Relaxed structures: Al4P3As

In Al4P3As, one P atom in 12 (site 1 of 3) was replaced by S or Se. All runs used one cell of 32 atoms, in which the atoms and the lattice relaxed.

S substituting for P (site 1 of 3) in Al4P3As (Pm), 1 in 12, relaxed in r2SCAN (VASP):
32
Lattice="-6.3905 0 6.7599 6.3894 0 6.759 -6.3899 7.7927 0.0005" pbc="T T T"
As -5.58 5.846 1.121
P -2.389 3.904 2.27
Al -6.413 7.783 2.31
P 0.807 0.008 4.517
P -5.61 3.9 4.508
Al -3.22 3.9 4.499
P 0.807 3.889 4.517
Al -3.221 7.728 4.468
Al -9.61 7.789 4.5
Al -6.362 1.948 5.584
P -2.414 1.948 5.608
Al -0.036 1.948 5.585
P -8.79 5.847 5.626
P -2.4 5.842 5.626
Al -0.022 5.839 5.587
Al -6.411 5.85 5.588
As -5.606 1.948 7.886
Al -3.145 1.948 7.871
As 0.815 1.948 7.871
As -5.581 5.843 7.881
Al -3.131 5.836 7.899
Al -9.521 5.853 7.899
Al 3.249 1.948 7.953
P -2.39 0.017 9.029
P -2.39 3.879 9.029
P -2.39 7.785 9.029
Al -6.413 3.906 9.07
Al -0.022 3.899 9.055
Al -6.412 7.79 9.056
Al -3.222 3.961 11.228
P -5.61 7.789 11.267
S -2.402 1.948 12.373

S substituting for P (site 1 of 3) in Al4P3As (Pm), 1 in 12, relaxed in PBEsol (GPAW):
32
Lattice="-6.3894 0 6.7692 6.3884 0 6.7684 -6.3889 7.8005 0.0004" pbc="T T T"
As -5.577 5.853 1.12
P -2.39 3.909 2.276
Al -6.411 7.789 2.319
P 0.808 0.01 4.527
P -5.613 3.905 4.515
Al -3.224 3.904 4.505
P 0.808 3.89 4.527
Al -3.217 7.739 4.477
Al -9.613 7.796 4.505
Al -6.365 1.95 5.592
P -2.42 1.95 5.613
Al -0.042 1.95 5.591
P -2.402 5.845 5.633
Al -0.023 5.843 5.593
P -8.791 5.856 5.634
Al -6.412 5.858 5.593
As -5.609 1.95 7.899
Al -3.144 1.95 7.88
As 0.817 1.95 7.877
As -5.578 5.848 7.889
Al -3.124 5.84 7.91
Al -9.513 5.861 7.91
Al 3.259 1.95 7.958
P -2.389 0.02 9.042
P -2.389 3.88 9.042
P -2.39 7.791 9.045
Al -6.411 3.912 9.087
Al -0.02 3.902 9.067
Al -6.408 7.798 9.067
Al -3.217 3.961 11.246
P -5.613 7.796 11.284
S -2.404 1.95 12.388

S substituting for P (site 1 of 3) in Al4P3As (Pm), 1 in 12, relaxed in LDA (VASP):
32
Lattice="-6.35 0 6.7254 6.3473 0 6.7229 -6.3486 7.7508 0.0013" pbc="T T T"
As -5.542 5.816 1.114
P -2.375 3.884 2.26
Al -6.37 7.74 2.303
Al -3.196 7.692 4.45
P 0.803 0.011 4.497
P -5.579 3.88 4.486
Al -3.204 3.88 4.476
P 0.803 3.865 4.497
Al -9.553 7.747 4.477
Al -6.328 1.938 5.556
P -2.405 1.938 5.576
Al -0.042 1.938 5.556
P -8.735 5.818 5.598
Al -6.371 5.822 5.559
P -2.386 5.808 5.597
Al -0.022 5.805 5.557
As -5.575 1.938 7.847
Al -3.128 1.938 7.827
As 0.812 1.938 7.825
As -5.544 5.811 7.838
Al 3.236 1.938 7.902
Al -9.456 5.824 7.859
Al -3.107 5.802 7.858
P -2.375 0.021 8.982
Al -6.371 3.886 9.027
P -2.375 3.855 8.982
Al -0.021 3.877 9.005
Al -6.369 7.749 9.007
P -2.376 7.742 8.984
Al -3.197 3.934 11.174
P -5.58 7.746 11.21
S -2.391 1.938 12.307

Se substituting for P (site 1 of 3) in Al4P3As (Pm), 1 in 12, relaxed in r2SCAN (VASP):
32
Lattice="-6.413 0 6.777 6.413 0 6.7769 -6.413 7.8151 0" pbc="T T T"
As -5.603 5.86 1.122
P -2.397 3.924 2.286
Al -6.439 7.803 2.309
Al -3.269 7.684 4.437
P -5.605 3.923 4.514
Al -3.217 3.913 4.516
P 0.79 3.91 4.523
Al -9.63 7.81 4.516
P -5.623 7.813 4.523
Al -6.296 1.954 5.598
P -2.416 1.954 5.627
Al -0.028 1.954 5.602
P -8.82 5.87 5.642
Al -6.438 5.86 5.602
P -2.407 5.853 5.641
Al -0.025 5.862 5.602
As -5.604 1.954 7.922
Al -3.143 1.954 7.899
As 0.796 1.954 7.908
Al -9.563 5.861 7.911
As -5.603 5.863 7.899
Al -3.15 5.861 7.911
Al 3.226 1.954 8.052
P -2.398 0.001 9.036
P -2.398 3.906 9.036
Al -6.439 3.919 9.086
Al -0.027 3.917 9.086
Al -6.44 7.806 9.086
P -2.397 7.799 9.063
Al -3.269 4.039 11.214
P -5.605 7.8 11.291
Se -2.413 1.954 12.403

Se substituting for P (site 1 of 3) in Al4P3As (Pm), 1 in 12, relaxed in PBEsol (GPAW):
32
Lattice="-6.413 0 6.7857 6.412 0 6.7847 -6.4125 7.8234 0.0005" pbc="T T T"
As -5.602 5.867 1.122
P -2.397 3.93 2.291
Al -6.438 7.81 2.316
Al -3.268 7.694 4.443
P 0.788 -0.001 4.532
P -5.606 3.928 4.521
Al -3.218 3.918 4.522
P 0.788 3.912 4.532
Al -9.63 7.818 4.523
Al -6.296 1.956 5.607
P -2.422 1.956 5.631
Al -0.034 1.956 5.606
P -8.821 5.877 5.649
Al -6.439 5.867 5.607
P -2.409 5.858 5.649
Al -0.026 5.868 5.606
As -5.605 1.956 7.936
Al -3.141 1.956 7.907
As 0.794 1.956 7.913
Al -9.557 5.869 7.921
As -5.602 5.868 7.907
Al -3.145 5.867 7.921
Al 3.231 1.956 8.057
P -2.398 0.003 9.046
P -2.398 3.909 9.046
Al -6.439 3.925 9.101
Al -0.026 3.921 9.098
Al -6.438 7.814 9.099
P -2.398 7.805 9.076
Al -3.268 4.041 11.228
P -5.607 7.807 11.306
Se -2.416 1.956 12.416

Se substituting for P (site 1 of 3) in Al4P3As (Pm), 1 in 12, relaxed in LDA (VASP):
32
Lattice="-6.3734 0 6.741 6.3716 0 6.7394 -6.3725 7.7734 0.0008" pbc="T T T"
As -5.567 5.829 1.116
P -2.382 3.905 2.275
Al -6.398 7.761 2.3
Al -3.247 7.646 4.415
P 0.783 0 4.502
P -5.572 3.903 4.492
Al -3.198 3.893 4.492
P 0.783 3.887 4.502
Al -9.571 7.767 4.493
Al -6.26 1.943 5.57
P -2.406 1.943 5.593
Al -0.033 1.943 5.571
P -8.765 5.84 5.613
Al -6.398 5.83 5.572
P -2.393 5.82 5.612
Al -0.025 5.83 5.571
As -5.571 1.943 7.883
Al -3.124 1.943 7.853
As 0.789 1.943 7.862
Al -9.499 5.832 7.869
As -5.567 5.831 7.856
Al -3.127 5.828 7.868
Al 3.21 1.943 8.001
P -2.383 0.004 8.986
Al -6.399 3.9 9.04
P -2.383 3.883 8.986
Al -0.026 3.896 9.037
Al -6.398 7.764 9.038
P -2.383 7.755 9.015
Al -3.248 4.014 11.155
P -5.573 7.757 11.232
Se -2.402 1.943 12.333
